Relaxed structures: CaIn2Te4

Biaxial strain was applied to CaIn2Te4 in the (001) plane. Positive strain is tensile. Indices refer to the conventional cell of the ordered crystal (I422). The atoms and the rest of the lattice relaxed, so that the only stress is the imposed one.

CaIn2Te4 (I422), -1.5% biaxial strain in the (001) plane, relaxed in HSE06 (VASP):
{"group": "I422", "cell": {"a": 8.11, "c": 7.117}, "sites": [["Ca", "2a", 0, 0, 0], ["In", "4c", 0, 0.5, 0], ["Te", "8j", 0.1891, 0.3109, 0.25]]}

CaIn2Te4 (I422), -1.5% biaxial strain in the (001) plane, relaxed in PBEsol (GPAW):
{"group": "I422", "cell": {"a": 7.943, "c": 7.016}, "sites": [["Ca", "2a", 0, 0, 0], ["In", "4c", 0, 0.5, 0], ["Te", "8j", 0.1948, 0.3052, 0.25]]}

CaIn2Te4 (I422), -1.5% biaxial strain in the (001) plane, relaxed in r2SCAN (VASP):
{"group": "I422", "cell": {"a": 8.141, "c": 7.146}, "sites": [["Ca", "2a", 0, 0, 0], ["In", "4c", 0, 0.5, 0], ["Te", "8j", 0.1889, 0.3111, 0.25]]}

CaIn2Te4 (I422), -3% biaxial strain in the (001) plane, relaxed in HSE06 (VASP):
{"group": "I422", "cell": {"a": 7.986, "c": 7.159}, "sites": [["Ca", "2a", 0, 0, 0], ["In", "4c", 0, 0.5, 0], ["Te", "8j", 0.191, 0.309, 0.25]]}

CaIn2Te4 (I422), -3% biaxial strain in the (001) plane, relaxed in PBEsol (GPAW):
{"group": "I422", "cell": {"a": 7.822, "c": 7.067}, "sites": [["Ca", "2a", 0, 0, 0], ["In", "4c", 0, 0.5, 0], ["Te", "8j", 0.1966, 0.3034, 0.25]]}

CaIn2Te4 (I422), -3% biaxial strain in the (001) plane, relaxed in r2SCAN (VASP):
{"group": "I422", "cell": {"a": 8.017, "c": 7.19}, "sites": [["Ca", "2a", 0, 0, 0], ["In", "4c", 0, 0.5, 0], ["Te", "8j", 0.1907, 0.3093, 0.25]]}

CaIn2Te4 (I422), -4.5% biaxial strain in the (001) plane, relaxed in HSE06 (VASP):
{"group": "I422", "cell": {"a": 7.863, "c": 7.203}, "sites": [["Ca", "2a", 0, 0, 0], ["In", "4c", 0, 0.5, 0], ["Te", "8j", 0.1928, 0.3072, 0.25]]}

CaIn2Te4 (I422), -4.5% biaxial strain in the (001) plane, relaxed in PBEsol (GPAW):
{"group": "I422", "cell": {"a": 7.701, "c": 7.122}, "sites": [["Ca", "2a", 0, 0, 0], ["In", "4c", 0, 0.5, 0], ["Te", "8j", 0.1984, 0.3016, 0.25]]}

CaIn2Te4 (I422), -4.5% biaxial strain in the (001) plane, relaxed in r2SCAN (VASP):
{"group": "I422", "cell": {"a": 7.893, "c": 7.236}, "sites": [["Ca", "2a", 0, 0, 0], ["In", "4c", 0, 0.5, 0], ["Te", "8j", 0.1925, 0.3075, 0.25]]}

CaIn2Te4 (I422), -4.5% biaxial strain in the (001) plane, other dimensions held, relaxed in HSE06 (VASP):
{"group": "I422", "cell": {"a": 7.863, "c": 7.075}, "sites": [["Ca", "2a", 0, 0, 0], ["In", "4c", 0, 0.5, 0], ["Te", "8j", 0.194, 0.306, 0.25]]}

CaIn2Te4 (I422), -4.5% biaxial strain in the (001) plane, other dimensions held, relaxed in PBEsol (GPAW):
{"group": "I422", "cell": {"a": 7.701, "c": 6.967}, "sites": [["Ca", "2a", 0, 0, 0], ["In", "4c", 0, 0.5, 0], ["Te", "8j", 0.1999, 0.3001, 0.25]]}

CaIn2Te4 (I422), -4.5% biaxial strain in the (001) plane, other dimensions held, relaxed in r2SCAN (VASP):
{"group": "I422", "cell": {"a": 7.893, "c": 7.105}, "sites": [["Ca", "2a", 0, 0, 0], ["In", "4c", 0, 0.5, 0], ["Te", "8j", 0.1937, 0.3063, 0.25]]}
